Computed properties of CuGaSc4O8 (F-43m)

This crystal was modelled from CuGaAl4O8 (F-43m; itself made from ZnAl2O4 by substitution) by replacing Al by Sc.

Method
Structure relaxed by LDA in the program VASP. Also run on that structure: r2SCAN (VASP). Relaxed separately: the machine-learned potential MACE-MPA-0.

Computing times, on virtual CPUs of a shared server
Method | k-points | One run
LDA (VASP) | 6×6×6 | 3.9 min on 1 CPU
r2SCAN (VASP) | 6×6×6 | 5 min on 4 CPUs
MACE-MPA-0 | n/a | under 1 s on 1 CPU
One run is the wall time to compute the 14-atom cell from scratch, at fixed geometry with those k-points, plus any analysis of its bands, orbitals and charges, which differs between methods.

Properties
Property | Method and value
Band gap (eV) | LDA gives 0.36, r2SCAN gives 0.57
Formation energy (eV/atom) | LDA gives −3.178, MACE-MPA-0 gives −2.943
Volume per atom (Å³) | LDA gives 11.35, MACE-MPA-0 gives 12.13
Bulk modulus (GPa) | MACE-MPA-0 gives 141
Harmonic-mean electron mass (m_e) | LDA gives 0.321

In LDA the gap is direct; the valence edge is mainly Cu d; the conduction edge is mainly Sc d and Ga s.

Stability
At 0 K, MACE-MPA-0 finds no imaginary vibration at the zone centre.

Structure
The crystal is cubic (F-43m). Its primitive cell in POSCAR format:
CuGaSc4O8
1.0
0 4.2984 4.2984
4.2984 0 4.2984
4.2984 4.2984 0
O Sc Cu Ga
8 4 1 1
Direct
0.6579 0.114 0.114
0.6275 0.6275 0.6275
0.6275 0.1176 0.6275
0.6275 0.6275 0.1176
0.114 0.6579 0.114
0.114 0.114 0.6579
0.1176 0.6275 0.6275
0.114 0.114 0.114
0.8778 0.3666 0.8778
0.8778 0.8778 0.3666
0.8778 0.8778 0.8778
0.3666 0.8778 0.8778
0.25 0.25 0.25
0.5 0.5 0.5

Sc has 6 O at 2.03 to 2.15 Å; Ga has 4 O at 1.90 Å; Cu has 4 O at 2.02 Å.